Computed properties of CdPbTa2O7 (Imma)

CdPbTa2O7 was modelled from Ca2Ta2O7 (Fd-3m) by replacing Ca by Pb, then replacing 50% of the Pb by Cd in an ordered pattern.

How was it computed?
Structure relaxed by HSE06 in the program VASP. Relaxed separately: r2SCAN (VASP) and the machine-learned potential MACE-MPA-0+D3(BJ).

Computing times, on virtual CPUs of a shared Intel Xeon server
Method | k-points | One run
HSE06 (VASP) | 2×2×2 | 13 min on 16 CPUs
r2SCAN (VASP) | 4×4×4 | 3.5 min on 6 CPUs
TPSS (VASP) | 4×4×4 | 5.5 min on 4 CPUs
TASK (VASP) | 4×4×4 | 2.6 min on 6 CPUs
LC-ωPBE (VASP) | 2×2×2 | 8.1 min on 16 CPUs
MACE-MPA-0+D3(BJ) | n/a | under 1 s on 1 CPU
One run is the wall time to compute the 22-atom cell from scratch, at fixed geometry with those k-points, plus any analysis of its bands, orbitals and charges, which differs between methods. Semilocal runs correct the energies, forces and stresses of HSE06 (VASP) for a coarse k-mesh, and a single run's time leaves them out.

Spin-orbit coupling is left out of the properties listed below, though the crystal holds Pb. The HSE06 k-mesh is coarse, which can put its gap about 0.05 eV off.

Where are the atoms?
data_CdPbTa2O7
_symmetry_space_group_name_H-M 'Imma'
_symmetry_Int_Tables_number 74
_cell_length_a 7.414
_cell_length_b 7.497
_cell_length_c 10.589
_cell_angle_alpha 90
_cell_angle_beta 90
_cell_angle_gamma 90
loop_
_atom_site_label
_atom_site_fract_x
_atom_site_fract_y
_atom_site_fract_z
O1 0 0.25 0.3497
O2 0.1892 0.563 0.1249
O3 0 0.25 0.6852
O4 0 0.25 0.0596
Pb1 0 0 0.5
Cd1 0.25 0.25 0.25
Ta1 0 0 0
Ta2 0.25 0.25 0.75

What does the calculation predict?
Property | HSE06 | r2SCAN | MACE-MPA-0+D3(BJ)
Band gap (eV) | 3.46 | 2.64 | n/a
Formation energy (eV/atom) | −2.370 | −2.539 | −2.469
Volume per atom (Å³) | 13.38 | 13.43 | 13.58
Bulk modulus (GPa) | n/a | n/a | 169
Harmonic-mean electron mass (m_e) | n/a | 0.780 | n/a

In HSE06 the gap is indirect; the valence edge is mainly O p and Pb s. LC-ωPBE typically makes a semiconductor's gap 4.5 eV too wide. The hybrid LC-ωPBE in the program VASP disagrees on the band gap, giving 8.50 eV.

What is known of its stability?
At 0 K, MACE-MPA-0+D3(BJ) finds no imaginary vibration at the zone centre. Its HSE06 energy of mixing from Pb2Ta2O7 and Cd2Ta2O7 in the Fd-3m structure is −33 meV/atom.